Relaxed structures: AgBiAsI

One point defect at a time was put into AgBiAsI: As vacancy; Bi-on-I antisite; I-on-Bi antisite. The perfect cell has 28 atoms. Its lattice was held, and the atoms relaxed.

A neutral As vacancy in AgBiAsI (R3m), 28-atom cell, relaxed in PBE:
{"group": "R3", "cell": {"a": 11.15, "c": 22.887}, "sites": [["Ag", "3a", 0, 0, 0.5046], ["Ag", "9b", 0.0662, 0.2369, 0.1653], ["Ag", "9b", 0.1679, 0.1305, 0.7957], ["As", "9b", 0.0569, 0.2284, 0.4241], ["As", "9b", 0.1588, 0.7039, 0.7528], ["Bi", "3a", 0, 0, 0.0092], ["Bi", "9b", 0.048, 0.235, 0.7002], ["Bi", "9b", 0.1467, 0.7233, 0.0215], ["I", "3a", 0, 0, 0.2484], ["I", "9b", 0.0574, 0.2419, 0.8866], ["I", "9b", 0.1457, 0.7163, 0.2488]]}

A neutral Bi-on-I antisite in AgBiAsI (R3m), 28-atom cell, relaxed in PBE:
{"group": "R3", "cell": {"a": 11.15, "c": 22.887}, "sites": [["Ag", "3a", 0, 0, 0.3501], ["Ag", "9b", 0.0392, 0.2235, 0.0189], ["Ag", "9b", 0.1424, 0.7119, 0.3474], ["As", "3a", 0, 0, 0.611], ["As", "9b", 0.0515, 0.2354, 0.2734], ["As", "9b", 0.1627, 0.7336, 0.6142], ["Bi", "3a", 0, 0, 0.1128], ["Bi", "3a", 0, 0, 0.8794], ["Bi", "9b", 0.0441, 0.237, 0.5441], ["Bi", "9b", 0.1504, 0.7174, 0.872], ["I", "9b", 0.0411, 0.232, 0.7601], ["I", "9b", 0.1416, 0.7221, 0.0854]]}

A neutral I-on-Bi antisite in AgBiAsI (R3m), 28-atom cell, relaxed in PBE:
28
Lattice="6.3216 -1.2166 -7.6292 2.1072 -6.083 7.6292 -4.2144 -4.8664 -7.6292" pbc="T T T"
As 2.267 -6.137 -9.426
Bi -0.005 -4.906 -8.11
Bi 4.347 -4.79 -8.143
Bi 2.073 -8.573 -8.007
I 2.179 -3.598 -5.906
I -0.012 -7.339 -5.356
I 4.153 -7.124 -5.329
I 1.995 -11.099 -5.156
I -1.59 -3.507 -5.129
I 6.399 -3.747 -4.906
Ag 4.175 -9.89 -4.028
Ag -0.169 -9.766 -3.653
Ag 2.093 -5.863 -3.726
Ag 4.125 -2.594 -3.655
Ag -2.049 -5.913 -3.593
Ag 6.549 -6.528 -3.532
Ag -0.135 -1.72 -3.213
As 5.761 -8.827 -2.34
As 2.3 -1.433 -2.182
As -2.209 -8.685 -1.978
As 0.138 -5.043 -1.998
As 1.959 -8.555 -1.945
As 4.011 -4.552 -1.882
Bi 4.134 -7.343 -0.663
Bi -0.08 -7.356 -0.419
Bi 1.938 -3.549 -0.328
I -1.885 -10.703 -0.222
I 2.153 -6.079 1.904
